Relaxed structures: Ir2AlInO8

In Ir2AlInO8, every Ir atom was replaced by Co or Rh. Each began in the structure of Ir2AlInO8, and the atoms and the lattice relaxed within its symmetry.

Co2AlInO8 (P-1), spin-polarized, relaxed in PBEsol (VASP):
{"group": "P-1", "cell": {"a": 4.565, "b": 5.131, "c": 5.244, "alpha": 70.15, "beta": 88.93, "gamma": 89.42}, "sites": [["Al", "1a", 0, 0, 0], ["Co", "1f", 0.5, 0, 0.5], ["Co", "1g", 0, 0.5, 0.5], ["In", "1e", 0.5, 0.5, 0], ["O", "2i", 0.122, 0.3675, 0.8525], ["O", "2i", 0.1914, 0.8488, 0.361], ["O", "2i", 0.3145, 0.336, 0.3954], ["O", "2i", 0.3244, 0.9022, 0.831]]}

Rh2AlInO8 (P-1), relaxed in PBEsol (VASP):
{"group": "P-1", "cell": {"a": 4.573, "b": 5.424, "c": 5.497, "alpha": 68.97, "beta": 89.52, "gamma": 89.78}, "sites": [["Al", "1a", 0, 0, 0], ["In", "1e", 0.5, 0.5, 0], ["O", "2i", 0.1544, 0.3399, 0.8517], ["O", "2i", 0.2073, 0.8461, 0.3447], ["O", "2i", 0.2938, 0.8757, 0.8334], ["O", "2i", 0.2982, 0.3333, 0.3735], ["Rh", "1f", 0.5, 0, 0.5], ["Rh", "1g", 0, 0.5, 0.5]]}

Co2AlInO8 (P-1), held on the lattice of Ir2AlInO8, spin-polarized, relaxed in r2SCAN (VASP):
{"group": "P-1", "cell": {"a": 4.599, "b": 5.477, "c": 5.524, "alpha": 69.17, "beta": 89.63, "gamma": 89.92}, "sites": [["Al", "1a", 0, 0, 0], ["Co", "1f", 0.5, 0, 0.5], ["Co", "1g", 0, 0.5, 0.5], ["In", "1e", 0.5, 0.5, 0], ["O", "2i", 0.1394, 0.3477, 0.8396], ["O", "2i", 0.2154, 0.8382, 0.355], ["O", "2i", 0.2902, 0.3222, 0.3807], ["O", "2i", 0.3079, 0.8845, 0.8223]]}

Co2AlInO8 (P-1), held on the lattice of Ir2AlInO8, spin-polarized, relaxed in PBEsol (VASP):
{"group": "P-1", "cell": {"a": 4.584, "b": 5.465, "c": 5.528, "alpha": 69.33, "beta": 89.54, "gamma": 89.93}, "sites": [["Al", "1a", 0, 0, 0], ["Co", "1f", 0.5, 0, 0.5], ["Co", "1g", 0, 0.5, 0.5], ["In", "1e", 0.5, 0.5, 0], ["O", "2i", 0.1396, 0.3504, 0.8376], ["O", "2i", 0.2146, 0.8318, 0.3546], ["O", "2i", 0.2889, 0.3173, 0.3801], ["O", "2i", 0.3096, 0.8862, 0.8196]]}
